Crystal record: AgAuV2O4 (Ama2)

The starting structure is that of AgCoO2 (P63/mmc), with Co replaced by V, and the Ag on one of its sites replaced by Au.

VASP relaxed the atoms and the lattice in PBE+U, with PBE PAW potentials (O, V_pv, Ag, Au), a 520 eV cutoff, Gaussian smearing of 0.05 eV, U = 3.25 eV on V d and 9×9×1 k-points along the computed cell's own vectors. r2SCAN was run once at that geometry, with no U, from the same starting spins. The spins are collinear and spin–orbit coupling is left out, so no moment has an orbital part. An atom's moment is the part within a sphere round it, so the atoms' moments needn't add up to the cell's. In a test, such moments on V to Ni lay typically 0.2 to 0.4 μB from measured ordered moments. In a test, a search of spin orders like the one below ended with antiparallel spins for three in four known antiferromagnets, and with parallel ones for seven in eight ferromagnets.

Computing times, on virtual CPUs of a shared server
Method | k-points | Work | Runs | Total CPU time
PBE+U (VASP) | 9×9×1 | 1 cell of 16 atoms, relaxed | 16 | 7.6 h
r2SCAN (VASP) | 9×9×1 | 1 cell of 16 atoms, fixed geometry | 1 | 10 h
A total includes any relaxation, mostly from another method's geometry, and further runs for band edges, spin states, other properties or references, whose cells and meshes can differ.

The relaxed crystal lies within 0.1 Å of the higher symmetry Cmcm. In a test of crystals so near a higher symmetry, about one in twenty had stopped over 1 meV per atom short of its minimum. The PBE+U formation energy is against the pure elements, each relaxed by the same method but with no U on V. It includes the fitted corrections of Wang et al. (2021) that the Materials Project uses: −0.687 eV for each O and −1.700 eV for each V. In a test on known compounds, such values lay typically 0.05 eV per atom from measured enthalpies, and over 0.18 in one case of ten. It doesn't show whether the crystal is stable against other compounds.

The crystal is orthorhombic (Ama2). Its 16-atom cell in JSON:
{"lattice_angstrom": [[3.1223, 0.0, 0.0], [-1.5612, 2.6692, 0.0], [0.0, 0.0, 24.9505]], "species": ["O", "O", "O", "O", "O", "O", "O", "O", "V", "V", "V", "V", "Ag", "Ag", "Au", "Au"], "fractional": [[0.9986, 0.9896, 0.415], [0.006, 0.0045, 0.5841], [0.006, 0.0045, 0.915], [0.9986, 0.9896, 0.0841], [0.6558, 0.319, 0.3332], [0.3339, 0.6752, 0.6658], [0.3339, 0.6752, 0.8332], [0.6558, 0.319, 0.1658], [0.3278, 0.6547, 0.374], [0.6702, 0.3394, 0.6251], [0.6702, 0.3394, 0.874], [0.3278, 0.6547, 0.1251], [0.0054, 0.9971, 0.4995], [0.0054, 0.9971, 0.9995], [0.652, 0.3154, 0.2495], [0.3337, 0.6788, 0.7495]]}

Spin moments in μB, in the same order of atoms:
PBE+U: −0.03 0.03 −0.03 0.03 −0.03 0.03 −0.03 0.03 1.89 −1.89 1.89 −1.89 0.00 0.00 0.00 0.00
r2SCAN: −0.02 0.02 −0.02 0.02 −0.03 0.03 −0.03 0.03 1.83 −1.83 1.83 −1.83 0.00 0.00 0.00 0.00

Net spin moment of the 16-atom cell: PBE+U gives 0.00 μB, r2SCAN gives 0.00 μB
Formation energy: PBE+U gives −1.735 eV/atom
Volume: PBE+U gives 13.00 Å³ per atom

In PBE+U the state given has antiparallel spins that cancel, and a gap at the computed k-points. Its spins started with sizes of 3 μB on V. The crystal was first relaxed from a start with parallel spins, and one other pattern of signs was then tried at that geometry. That lay 4 meV per atom of V below the first state, so it was relaxed in its turn and was taken further. The first had parallel spins, with a net moment of 8.00 μB for this cell. So small a difference leaves the true order open. While the symmetry was kept, the lowest of these states had partly filled d levels and no gap. So it was relaxed again with no symmetry, which lets the d orbitals fill otherwise. That lowered it by 111 meV per atom, and gave the structure and values here. The orders weren't compared again. Any distortions of under 0.02 Å were then averaged out. The crystal started in the space group P63/mmc and ended in Ama2. That change may belong to this one state at 0 K, and need not be seen in a sample.